Relaxed structures: Ga3AlSbPAs2

Biaxial strain was applied to Ga3AlSbPAs2 in the (001) plane. Positive strain is tensile. Indices refer to the conventional cell of the ordered crystal (Pm). The atoms and the rest of the lattice relaxed, so that the only stress is the imposed one.

Ga3AlSbPAs2 (Pm), -1.5% biaxial strain in the (001) plane, relaxed in PBEsol (VASP):
{"group": "Pm", "cell": {"a": 5.622, "b": 3.988, "c": 8.179, "beta": 90.06}, "sites": [["Al", "1a", 0.0023, 0, 0.9933], ["As", "1a", 0.7534, 0, 0.2437], ["As", "1b", 0.2522, 0.5, 0.9953], ["Ga", "1a", 0.9659, 0, 0.5083], ["Ga", "1b", 0.5032, 0.5, 0.2368], ["Ga", "1b", 0.5197, 0.5, 0.762], ["P", "1a", 0.7515, 0, 0.7577], ["Sb", "1b", 0.2518, 0.5, 0.5028]]}

Ga3AlSbPAs2 (Pm), -0.75% biaxial strain in the (001) plane, relaxed in PBEsol (VASP):
{"group": "Pm", "cell": {"a": 5.665, "b": 4.018, "c": 8.14, "beta": 90.06}, "sites": [["Al", "1a", 0.0034, 0, 0.9933], ["As", "1a", 0.7523, 0, 0.2436], ["As", "1b", 0.2514, 0.5, 0.9953], ["Ga", "1a", 0.9672, 0, 0.5082], ["Ga", "1b", 0.5041, 0.5, 0.2369], ["Ga", "1b", 0.5205, 0.5, 0.762], ["P", "1a", 0.7507, 0, 0.7579], ["Sb", "1b", 0.2505, 0.5, 0.5029]]}

Ga3AlSbPAs2 (Pm), +0.75% biaxial strain in the (001) plane, relaxed in PBEsol (VASP):
{"group": "Pm", "cell": {"a": 5.75, "b": 4.079, "c": 8.071, "beta": 90.06}, "sites": [["Al", "1a", 0.0051, 0, 0.9933], ["As", "1a", 0.7503, 0, 0.2432], ["As", "1b", 0.2501, 0.5, 0.9952], ["Ga", "1a", 0.9694, 0, 0.5081], ["Ga", "1b", 0.5055, 0.5, 0.237], ["Ga", "1b", 0.5218, 0.5, 0.7619], ["P", "1a", 0.7494, 0, 0.7581], ["Sb", "1b", 0.2483, 0.5, 0.5031]]}

Ga3AlSbPAs2 (Pm), +1.5% biaxial strain in the (001) plane, relaxed in PBEsol (VASP):
{"group": "Pm", "cell": {"a": 5.793, "b": 4.11, "c": 8.04, "beta": 90.06}, "sites": [["Al", "1a", 0.0059, 0, 0.9932], ["As", "1a", 0.7494, 0, 0.2431], ["As", "1b", 0.2496, 0.5, 0.9952], ["Ga", "1a", 0.9704, 0, 0.5081], ["Ga", "1b", 0.5062, 0.5, 0.2371], ["Ga", "1b", 0.5223, 0.5, 0.7618], ["P", "1a", 0.749, 0, 0.7582], ["Sb", "1b", 0.2473, 0.5, 0.5031]]}

Ga3AlSbPAs2 (Pm), +1.5% biaxial strain in the (001) plane, other dimensions held, relaxed in PBEsol (VASP):
{"group": "Pm", "cell": {"a": 5.793, "b": 4.11, "c": 8.104, "beta": 90.06}, "sites": [["Al", "1a", 0.0052, 0, 0.9932], ["As", "1a", 0.75, 0, 0.2432], ["As", "1b", 0.2501, 0.5, 0.9953], ["Ga", "1a", 0.9701, 0, 0.5081], ["Ga", "1b", 0.5056, 0.5, 0.2371], ["Ga", "1b", 0.5217, 0.5, 0.7619], ["P", "1a", 0.7495, 0, 0.7581], ["Sb", "1b", 0.2479, 0.5, 0.5031]]}
